Relaxed structures: Nb2W4Mo3

One point defect at a time was put into Nb2W4Mo3: Nb-on-Mo antisite (next to 8 W); W-on-Mo antisite (next to 8 W). The perfect cell has 36 atoms. Its lattice was held, and the atoms relaxed.

A neutral Nb-on-Mo antisite (next to 8 W) in Nb2W4Mo3 (P-3m1), 36-atom cell, relaxed in r2SCAN (VASP):
{"group": "P-3m1", "cell": {"a": 9.024, "c": 8.295}, "sites": [["Mo", "2d", "1/3", "2/3", 0.5576], ["Mo", "3e", 0, 0.5, 0], ["Mo", "6i", 0.1671, 0.3341, 0.4424], ["Nb", "1a", 0, 0, 0], ["Nb", "2d", "1/3", "2/3", 0.2224], ["Nb", "6i", 0.1668, 0.3336, 0.7772], ["W", "2c", 0, 0, 0.3387], ["W", "2d", "1/3", "2/3", 0.8868], ["W", "6i", 0.0003, 0.5002, 0.6636], ["W", "6i", 0.168, 0.336, 0.1134]]}

A neutral Nb-on-Mo antisite (next to 8 W) in Nb2W4Mo3 (P-3m1), 36-atom cell, relaxed in PBEsol (VASP):
{"group": "P-3m1", "cell": {"a": 8.957, "c": 8.249}, "sites": [["Mo", "2d", "1/3", "2/3", 0.5571], ["Mo", "3e", 0, 0.5, 0], ["Mo", "6i", 0.1671, 0.3341, 0.4429], ["Nb", "1a", 0, 0, 0], ["Nb", "2d", "1/3", "2/3", 0.2225], ["Nb", "6i", 0.1669, 0.3337, 0.777], ["W", "2c", 0, 0, 0.3382], ["W", "2d", "1/3", "2/3", 0.8872], ["W", "6i", 0.0003, 0.5002, 0.6638], ["W", "6i", 0.1679, 0.3358, 0.113]]}

A neutral W-on-Mo antisite (next to 8 W) in Nb2W4Mo3 (P-3m1), 36-atom cell, relaxed in r2SCAN (VASP):
{"group": "P-3m1", "cell": {"a": 9.024, "c": 8.295}, "sites": [["Mo", "2d", "1/3", "2/3", 0.5576], ["Mo", "3e", 0, 0.5, 0], ["Mo", "6i", 0.1667, 0.3334, 0.4426], ["Nb", "2d", "1/3", "2/3", 0.2227], ["Nb", "6i", 0.1666, 0.3331, 0.7776], ["W", "1a", 0, 0, 0], ["W", "2c", 0, 0, 0.336], ["W", "2d", "1/3", "2/3", 0.8877], ["W", "6i", 0, 0.5, 0.6639], ["W", "6i", 0.1668, 0.3335, 0.1124]]}

A neutral W-on-Mo antisite (next to 8 W) in Nb2W4Mo3 (P-3m1), 36-atom cell, relaxed in PBEsol (VASP):
{"group": "P-3m1", "cell": {"a": 8.957, "c": 8.249}, "sites": [["Mo", "2d", "1/3", "2/3", 0.5572], ["Mo", "3e", 0, 0.5, 0], ["Mo", "6i", 0.1667, 0.3335, 0.4431], ["Nb", "2d", "1/3", "2/3", 0.2229], ["Nb", "6i", 0.1666, 0.3332, 0.7774], ["W", "1a", 0, 0, 0], ["W", "2c", 0, 0, 0.3359], ["W", "2d", "1/3", "2/3", 0.8879], ["W", "6i", 0, 0.5, 0.6642], ["W", "6i", 0.1668, 0.3336, 0.1123]]}
